Relaxed structures: Sn3SiGe4

In Sn3SiGe4, every Sn atom was replaced by Ti or Pb. Each began in the structure of Sn3SiGe4, and the atoms and the lattice relaxed within its symmetry.

Ti3SiGe4 (P3m1), held on the lattice of Sn3SiGe4, spin-polarized, relaxed in PBE (GPAW):
{"group": "P3m1", "cell": {"a": 4.254, "c": 14.188}, "sites": [["Ge", "1a", 0, 0, 0.1718], ["Ge", "1b", "1/3", "2/3", 0.1126], ["Ge", "1b", "1/3", "2/3", 0.4047], ["Ge", "1c", "2/3", "1/3", 0.6319], ["Si", "1a", 0, 0, 0.3506], ["Ti", "1b", "1/3", "2/3", 0.5913], ["Ti", "1b", "1/3", "2/3", 0.9234], ["Ti", "1c", "2/3", "1/3", 0.8136]]}
